Trigonal MgCdHgSe3 from first principles

This crystal was modelled from MgCdHgTe3 (P3m1; itself made from CdTe by substitution) by replacing Te by Se.

How was it computed?
The geometry is from PBEsol (VASP, 450 eV cutoff) under symmetry constraints. Single-point runs followed with G0W0@PBEsol (VASP). Values from the machine-learned potential PET-MAD-S 1.6 follow a separate relaxation.

Computing times, on virtual CPUs of a shared server
Method | k-points | One run
PBEsol (VASP) | 8×8×3 | not given
r2SCAN (GPAW) | 8×8×3 | 3.5 min on 4 CPUs
HSE06@PBE (GPAW) | 4×4×2 | 1.7 min on 2 CPUs
G0W0@PBEsol (VASP) | 4×4×1 | not given
PET-MAD-S 1.6 | n/a | under 1 s on 1 CPU
One run is the wall time to compute the 6-atom cell from scratch, at fixed geometry with those k-points, plus any analysis of its bands, orbitals and charges, which differs between methods.

The G0W0@PBEsol gap is rough, as its k-mesh is coarse. Spin-orbit coupling is left out of the properties listed below, though the crystal holds Hg.

Where are the atoms?
The crystal is trigonal (P3m1). Its primitive cell in POSCAR format:
MgCdHgSe3
1.0
4.2956 0 0
-2.1478 3.7201 0
0 0 10.4364
Mg Cd Se Hg
1 1 3 1
Direct
0 0 0.0039
0.3333 0.6667 0.3295
0 0 0.757
0.6667 0.3333 0.4147
0.3333 0.6667 0.0759
0.6667 0.3333 0.669

Mg has 4 Se at 2.58 to 2.59 Å; Cd has 4 Se at 2.63 to 2.65 Å; Hg has 4 Se at 2.64 to 2.65 Å.

What is known of its stability?
At 0 K, PBEsol finds no imaginary vibration at the zone centre.

What does the calculation predict?
Property | PBEsol | G0W0@PBEsol | PET-MAD-S 1.6
Band gap (eV) | 0.21 | 0.76 | n/a
Formation energy (eV/atom) | −0.650 | n/a | −0.826
Volume per atom (Å³) | 27.80 | n/a | 28.32
Bulk modulus (GPa) | 50 | n/a | 48
Shear modulus (GPa) | 15 | n/a | 15
Debye temperature from elasticity (K) | 178 | n/a | 182

The PBEsol gap is so narrow that the bands may be crossed or inverted. The hybrid HSE06@PBE in the program GPAW disagrees on the band gap, giving 1.09 eV.